Relaxed structures: MnFeNi6

In MnFeNi6, one Ni atom in 24 was replaced by Co, Zn or Pd. All runs used one cell of 32 atoms, in which the atoms and the lattice relaxed.

Co substituting for Ni in MnFeNi6 (Fm-3m), 1 in 24, spin-polarized, relaxed in PBEsol:
{"group": "Cmmm", "cell": {"a": 9.886, "b": 9.886, "c": 7.017}, "sites": [["Co", "2b", 0, 0.5, 0], ["Fe", "4g", 0.2485, 0.5, 0], ["Fe", "4j", 0, 0.2499, 0.5], ["Mn", "4h", 0.2499, 0, 0.5], ["Mn", "4i", 0, 0.2509, 0], ["Ni", "2a", 0, 0, 0], ["Ni", "2c", 0, 0.5, 0.5], ["Ni", "2d", 0, 0, 0.5], ["Ni", "4e", 0.25, 0.25, 0], ["Ni", "4f", 0.25, 0.25, 0.5], ["Ni", "16r", 0.1249, 0.3748, 0.2501], ["Ni", "16r", 0.1251, 0.1251, 0.2499]]}

Co substituting for Ni in MnFeNi6 (Fm-3m), 1 in 24, spin-polarized, relaxed in r2SCAN:
{"group": "Cmmm", "cell": {"a": 9.974, "b": 9.977, "c": 7.074}, "sites": [["Co", "2b", 0, 0.5, 0], ["Fe", "4g", 0.2486, 0.5, 0], ["Fe", "4j", 0, 0.2495, 0.5], ["Mn", "4h", 0.2496, 0, 0.5], ["Mn", "4i", 0, 0.2503, 0], ["Ni", "2a", 0, 0, 0], ["Ni", "2c", 0, 0.5, 0.5], ["Ni", "2d", 0, 0, 0.5], ["Ni", "4e", 0.25, 0.25, 0], ["Ni", "4f", 0.25, 0.25, 0.5], ["Ni", "16r", 0.1251, 0.125, 0.25], ["Ni", "16r", 0.1252, 0.3746, 0.2509]]}

Zn substituting for Ni in MnFeNi6 (Fm-3m), 1 in 24, spin-polarized, relaxed in PBEsol:
{"group": "Cmmm", "cell": {"a": 9.944, "b": 9.95, "c": 6.982}, "sites": [["Fe", "4h", 0.2498, 0, 0.5], ["Fe", "4i", 0, 0.2549, 0], ["Mn", "4g", 0.2458, 0.5, 0], ["Mn", "4j", 0, 0.25, 0.5], ["Ni", "2b", 0, 0.5, 0], ["Ni", "2c", 0, 0.5, 0.5], ["Ni", "2d", 0, 0, 0.5], ["Ni", "4e", 0.25, 0.25, 0], ["Ni", "4f", 0.25, 0.25, 0.5], ["Ni", "16r", 0.1249, 0.375, 0.2508], ["Ni", "16r", 0.1259, 0.1262, 0.2508], ["Zn", "2a", 0, 0, 0]]}

Zn substituting for Ni in MnFeNi6 (Fm-3m), 1 in 24, spin-polarized, relaxed in r2SCAN:
{"group": "Cmmm", "cell": {"a": 10.037, "b": 10.052, "c": 7.029}, "sites": [["Fe", "4h", 0.2499, 0, 0.5], ["Fe", "4i", 0, 0.2553, 0], ["Mn", "4g", 0.246, 0.5, 0], ["Mn", "4j", 0, 0.2503, 0.5], ["Ni", "2b", 0, 0.5, 0], ["Ni", "2c", 0, 0.5, 0.5], ["Ni", "2d", 0, 0, 0.5], ["Ni", "4e", 0.25, 0.25, 0], ["Ni", "4f", 0.25, 0.25, 0.5], ["Ni", "16r", 0.1248, 0.3753, 0.2511], ["Ni", "16r", 0.1259, 0.1264, 0.2512], ["Zn", "2a", 0, 0, 0]]}

Pd substituting for Ni in MnFeNi6 (Fm-3m), 1 in 24, spin-polarized, relaxed in PBEsol:
{"group": "Cmmm", "cell": {"a": 9.954, "b": 9.954, "c": 7.03}, "sites": [["Fe", "4g", 0.2445, 0, 0], ["Fe", "4j", 0, 0.2498, 0.5], ["Mn", "4h", 0.2496, 0, 0.5], ["Mn", "4i", 0, 0.2453, 0], ["Ni", "2a", 0, 0, 0], ["Ni", "2c", 0, 0.5, 0.5], ["Ni", "2d", 0, 0, 0.5], ["Ni", "4e", 0.25, 0.25, 0], ["Ni", "4f", 0.25, 0.25, 0.5], ["Ni", "16r", 0.1248, 0.1245, 0.251], ["Ni", "16r", 0.1269, 0.3729, 0.2545], ["Pd", "2b", 0, 0.5, 0]]}

Pd substituting for Ni in MnFeNi6 (Fm-3m), 1 in 24, spin-polarized, relaxed in r2SCAN:
{"group": "Cmmm", "cell": {"a": 10.039, "b": 10.04, "c": 7.087}, "sites": [["Fe", "4h", 0.2497, 0.5, 0.5], ["Fe", "4i", 0, 0.2555, 0], ["Mn", "4g", 0.2453, 0.5, 0], ["Mn", "4j", 0, 0.2505, 0.5], ["Ni", "2b", 0, 0.5, 0], ["Ni", "2c", 0, 0.5, 0.5], ["Ni", "2d", 0, 0, 0.5], ["Ni", "4e", 0.25, 0.25, 0], ["Ni", "4f", 0.25, 0.25, 0.5], ["Ni", "16r", 0.1246, 0.3752, 0.2511], ["Ni", "16r", 0.1271, 0.1268, 0.2545], ["Pd", "2a", 0, 0, 0]]}
